Relaxed structures: AgGa2Al5

In AgGa2Al5, one Ag atom in 4 was replaced by Cu, Zn or Pt. All runs used one cell of 32 atoms, in which the atoms and the lattice relaxed.

AgGa2Al5 (C2/m), relaxed in r2SCAN:
{"group": "C2/m", "cell": {"a": 7.949, "b": 8.16, "c": 5.636, "beta": 134.35}, "sites": [["Ag", "2a", 0, 0, 0], ["Al", "2b", 0, 0.5, 0], ["Al", "2c", 0, 0, 0.5], ["Al", "2d", 0, 0.5, 0.5], ["Al", "4e", 0.25, 0.25, 0], ["Ga", "4f", 0.25, 0.25, 0.5]]}

AgGa2Al5 (C2/m), relaxed in PBEsol:
{"group": "C2/m", "cell": {"a": 7.958, "b": 8.172, "c": 5.648, "beta": 134.34}, "sites": [["Ag", "2a", 0, 0, 0], ["Al", "2b", 0, 0.5, 0], ["Al", "2c", 0, 0, 0.5], ["Al", "2d", 0, 0.5, 0.5], ["Al", "4e", 0.25, 0.25, 0], ["Ga", "4f", 0.25, 0.25, 0.5]]}

AgGa2Al5 (C2/m), relaxed in HSE06:
{"group": "C2/m", "cell": {"a": 8.03, "b": 8.237, "c": 5.678, "beta": 134.41}, "sites": [["Ag", "2a", 0, 0, 0], ["Al", "2b", 0, 0.5, 0], ["Al", "2c", 0, 0, 0.5], ["Al", "2d", 0, 0.5, 0.5], ["Al", "4e", 0.25, 0.25, 0], ["Ga", "4f", 0.25, 0.25, 0.5]]}

AgGa2Al5 (C2/m), relaxed in HSE12s:
{"group": "C2/m", "cell": {"a": 8.035, "b": 8.236, "c": 5.681, "beta": 134.45}, "sites": [["Ag", "2a", 0, 0, 0], ["Al", "2b", 0, 0.5, 0], ["Al", "2c", 0, 0, 0.5], ["Al", "2d", 0, 0.5, 0.5], ["Al", "4e", 0.25, 0.25, 0], ["Ga", "4f", 0.25, 0.25, 0.5]]}

Cu substituting for Ag in AgGa2Al5 (C2/m), 1 in 4, relaxed in r2SCAN:
{"group": "C2/m", "cell": {"a": 17.669, "b": 8.113, "c": 8.03, "beta": 116.54}, "sites": [["Ag", "2d", 0, 0.5, 0.5], ["Ag", "4i", 0.2496, 0, 0.75], ["Al", "2b", 0, 0.5, 0], ["Al", "2c", 0, 0, 0.5], ["Al", "4i", 0.1224, 0, 0.8774], ["Al", "4i", 0.1224, 0, 0.3673], ["Al", "4i", 0.1249, 0.5, 0.3739], ["Al", "4i", 0.125, 0.5, 0.8758], ["Al", "4i", 0.2498, 0, 0.2498], ["Al", "8j", 0.1226, 0.2452, 0.1224], ["Al", "8j", 0.1249, 0.2494, 0.6248], ["Cu", "2a", 0, 0, 0], ["Ga", "4e", 0.25, 0.25, 0], ["Ga", "4f", 0.25, 0.25, 0.5], ["Ga", "8j", 0.0002, 0.2451, 0.7547]]}

Cu substituting for Ag in AgGa2Al5 (C2/m), 1 in 4, relaxed in HSE06:
{"group": "C2/m", "cell": {"a": 17.827, "b": 8.201, "c": 8.072, "beta": 116.39}, "sites": [["Ag", "2d", 0, 0.5, 0.5], ["Ag", "4i", 0.2495, 0, 0.7498], ["Al", "2b", 0, 0.5, 0], ["Al", "2c", 0, 0, 0.5], ["Al", "4i", 0.1226, 0, 0.3679], ["Al", "4i", 0.1227, 0, 0.8774], ["Al", "4i", 0.1248, 0.5, 0.3739], ["Al", "4i", 0.125, 0.5, 0.8756], ["Al", "4i", 0.2497, 0, 0.2497], ["Al", "8j", 0.1229, 0.2457, 0.1227], ["Al", "8j", 0.1248, 0.2496, 0.6247], ["Cu", "2a", 0, 0, 0], ["Ga", "4e", 0.25, 0.25, 0], ["Ga", "4f", 0.25, 0.25, 0.5], ["Ga", "8j", 0.0002, 0.2449, 0.7547]]}

Cu substituting for Ag in AgGa2Al5 (C2/m), 1 in 4, relaxed in HSE12s:
{"group": "C2/m", "cell": {"a": 17.843, "b": 8.201, "c": 8.072, "beta": 116.39}, "sites": [["Ag", "2d", 0, 0.5, 0.5], ["Ag", "4i", 0.2495, 0, 0.7498], ["Al", "2b", 0, 0.5, 0], ["Al", "2c", 0, 0, 0.5], ["Al", "4i", 0.1227, 0, 0.3682], ["Al", "4i", 0.1228, 0, 0.8773], ["Al", "4i", 0.1248, 0.5, 0.3739], ["Al", "4i", 0.125, 0.5, 0.8755], ["Al", "4i", 0.2498, 0, 0.2498], ["Al", "8j", 0.123, 0.2458, 0.1229], ["Al", "8j", 0.1247, 0.2496, 0.6247], ["Cu", "2a", 0, 0, 0], ["Ga", "4e", 0.25, 0.25, 0], ["Ga", "4f", 0.25, 0.25, 0.5], ["Ga", "8j", 0.0002, 0.2449, 0.7547]]}

Zn substituting for Ag in AgGa2Al5 (C2/m), 1 in 4, relaxed in r2SCAN:
{"group": "C2/m", "cell": {"a": 17.729, "b": 8.13, "c": 8.066, "beta": 116.57}, "sites": [["Ag", "2d", 0, 0.5, 0.5], ["Ag", "4i", 0.2498, 0, 0.7496], ["Al", "2b", 0, 0.5, 0], ["Al", "2c", 0, 0, 0.5], ["Al", "4i", 0.1241, 0, 0.8759], ["Al", "4i", 0.1242, 0, 0.3727], ["Al", "4i", 0.1253, 0.5, 0.875], ["Al", "4i", 0.1253, 0.5, 0.3757], ["Al", "4i", 0.2491, 0, 0.249], ["Al", "8j", 0.1242, 0.2486, 0.1242], ["Al", "8j", 0.1252, 0.2504, 0.6252], ["Ga", "4e", 0.25, 0.25, 0], ["Ga", "4f", 0.25, 0.25, 0.5], ["Ga", "8j", 0.0001, 0.248, 0.7517], ["Zn", "2a", 0, 0, 0]]}

Zn substituting for Ag in AgGa2Al5 (C2/m), 1 in 4, relaxed in PBEsol:
{"group": "C2/m", "cell": {"a": 17.754, "b": 8.15, "c": 8.087, "beta": 116.58}, "sites": [["Ag", "2d", 0, 0.5, 0.5], ["Ag", "4i", 0.2498, 0, 0.7495], ["Al", "2b", 0, 0.5, 0], ["Al", "2c", 0, 0, 0.5], ["Al", "4i", 0.1244, 0, 0.8757], ["Al", "4i", 0.1245, 0, 0.3733], ["Al", "4i", 0.1252, 0.5, 0.3755], ["Al", "4i", 0.1253, 0.5, 0.8749], ["Al", "4i", 0.2492, 0, 0.2491], ["Al", "8j", 0.1245, 0.2491, 0.1245], ["Al", "8j", 0.1252, 0.2505, 0.6251], ["Ga", "4e", 0.25, 0.25, 0], ["Ga", "4f", 0.25, 0.25, 0.5], ["Ga", "8j", 0.0001, 0.2483, 0.7514], ["Zn", "2a", 0, 0, 0]]}

Zn substituting for Ag in AgGa2Al5 (C2/m), 1 in 4, relaxed in HSE06:
{"group": "C2/m", "cell": {"a": 17.877, "b": 8.213, "c": 8.13, "beta": 116.45}, "sites": [["Ag", "2d", 0, 0.5, 0.5], ["Ag", "4i", 0.2496, 0, 0.7494], ["Al", "2b", 0, 0.5, 0], ["Al", "2c", 0, 0, 0.5], ["Al", "4i", 0.1244, 0, 0.8759], ["Al", "4i", 0.1244, 0, 0.3732], ["Al", "4i", 0.1252, 0.5, 0.3755], ["Al", "4i", 0.1253, 0.5, 0.8749], ["Al", "4i", 0.2491, 0, 0.2492], ["Al", "8j", 0.1245, 0.2491, 0.1245], ["Al", "8j", 0.1251, 0.2506, 0.625], ["Ga", "4e", 0.25, 0.25, 0], ["Ga", "4f", 0.25, 0.25, 0.5], ["Ga", "8j", 0.0002, 0.2483, 0.7517], ["Zn", "2a", 0, 0, 0]]}

Zn substituting for Ag in AgGa2Al5 (C2/m), 1 in 4, relaxed in HSE12s:
{"group": "C2/m", "cell": {"a": 17.887, "b": 8.208, "c": 8.13, "beta": 116.47}, "sites": [["Ag", "2d", 0, 0.5, 0.5], ["Ag", "4i", 0.2498, 0, 0.7496], ["Al", "2b", 0, 0.5, 0], ["Al", "2c", 0, 0, 0.5], ["Al", "4i", 0.1244, 0, 0.8758], ["Al", "4i", 0.1245, 0, 0.3733], ["Al", "4i", 0.1252, 0.5, 0.3756], ["Al", "4i", 0.1253, 0.5, 0.8749], ["Al", "4i", 0.2493, 0, 0.2492], ["Al", "8j", 0.1245, 0.249, 0.1244], ["Al", "8j", 0.1251, 0.2505, 0.6251], ["Ga", "4e", 0.25, 0.25, 0], ["Ga", "4f", 0.25, 0.25, 0.5], ["Ga", "8j", 0.0001, 0.2482, 0.7514], ["Zn", "2a", 0, 0, 0]]}

Pt substituting for Ag in AgGa2Al5 (C2/m), 1 in 4, relaxed in r2SCAN:
{"group": "C2/m", "cell": {"a": 17.742, "b": 8.113, "c": 7.999, "beta": 116.49}, "sites": [["Ag", "2d", 0, 0.5, 0.5], ["Ag", "4i", 0.2492, 0, 0.7496], ["Al", "2b", 0, 0.5, 0], ["Al", "2c", 0, 0, 0.5], ["Al", "4i", 0.1217, 0, 0.3658], ["Al", "4i", 0.1219, 0, 0.8774], ["Al", "4i", 0.1252, 0.5, 0.3727], ["Al", "4i", 0.1253, 0.5, 0.8776], ["Al", "4i", 0.2482, 0.5, 0.748], ["Al", "8j", 0.1223, 0.2451, 0.1223], ["Al", "8j", 0.125, 0.2477, 0.6247], ["Ga", "4e", 0.25, 0.25, 0], ["Ga", "4f", 0.25, 0.25, 0.5], ["Ga", "8j", 0.0002, 0.2494, 0.7504], ["Pt", "2a", 0, 0, 0]]}

Pt substituting for Ag in AgGa2Al5 (C2/m), 1 in 4, relaxed in PBEsol:
{"group": "C2/m", "cell": {"a": 17.769, "b": 8.176, "c": 7.986, "beta": 116.7}, "sites": [["Ag", "2d", 0, 0.5, 0.5], ["Ag", "4i", 0.2487, 0, 0.7487], ["Al", "2b", 0, 0.5, 0], ["Al", "2c", 0, 0, 0.5], ["Al", "4i", 0.1216, 0, 0.8775], ["Al", "4i", 0.1217, 0, 0.366], ["Al", "4i", 0.1253, 0.5, 0.8779], ["Al", "4i", 0.1254, 0.5, 0.3728], ["Al", "4i", 0.2485, 0.5, 0.7485], ["Al", "8j", 0.1222, 0.2451, 0.1223], ["Al", "8j", 0.125, 0.2477, 0.625], ["Ga", "4e", 0.25, 0.25, 0], ["Ga", "4f", 0.25, 0.25, 0.5], ["Ga", "8j", 0, 0.2495, 0.2497], ["Pt", "2a", 0, 0, 0]]}

Pt substituting for Ag in AgGa2Al5 (C2/m), 1 in 4, relaxed in HSE06:
{"group": "C2/m", "cell": {"a": 17.891, "b": 8.209, "c": 8.026, "beta": 116.57}, "sites": [["Ag", "2d", 0, 0.5, 0.5], ["Ag", "4i", 0.2487, 0, 0.7489], ["Al", "2b", 0, 0.5, 0], ["Al", "2c", 0, 0, 0.5], ["Al", "4i", 0.1211, 0, 0.3641], ["Al", "4i", 0.1212, 0, 0.8778], ["Al", "4i", 0.1254, 0.5, 0.3726], ["Al", "4i", 0.1254, 0.5, 0.8781], ["Al", "4i", 0.2484, 0.5, 0.7482], ["Al", "8j", 0.1219, 0.2443, 0.1219], ["Al", "8j", 0.125, 0.2474, 0.625], ["Ga", "4e", 0.25, 0.25, 0], ["Ga", "4f", 0.25, 0.25, 0.5], ["Ga", "8j", 0, 0.249, 0.7505], ["Pt", "2a", 0, 0, 0]]}

Pt substituting for Ag in AgGa2Al5 (C2/m), 1 in 4, relaxed in HSE12s:
{"group": "C2/m", "cell": {"a": 17.894, "b": 8.201, "c": 8.029, "beta": 116.56}, "sites": [["Ag", "2d", 0, 0.5, 0.5], ["Ag", "4i", 0.2488, 0, 0.749], ["Al", "2b", 0, 0.5, 0], ["Al", "2c", 0, 0, 0.5], ["Al", "4i", 0.1211, 0, 0.3639], ["Al", "4i", 0.1212, 0, 0.8779], ["Al", "4i", 0.1254, 0.5, 0.3726], ["Al", "4i", 0.1254, 0.5, 0.8781], ["Al", "4i", 0.2484, 0.5, 0.7482], ["Al", "8j", 0.1219, 0.2442, 0.1218], ["Al", "8j", 0.125, 0.2474, 0.6249], ["Ga", "4e", 0.25, 0.25, 0], ["Ga", "4f", 0.25, 0.25, 0.5], ["Ga", "8j", 0, 0.2489, 0.7507], ["Pt", "2a", 0, 0, 0]]}
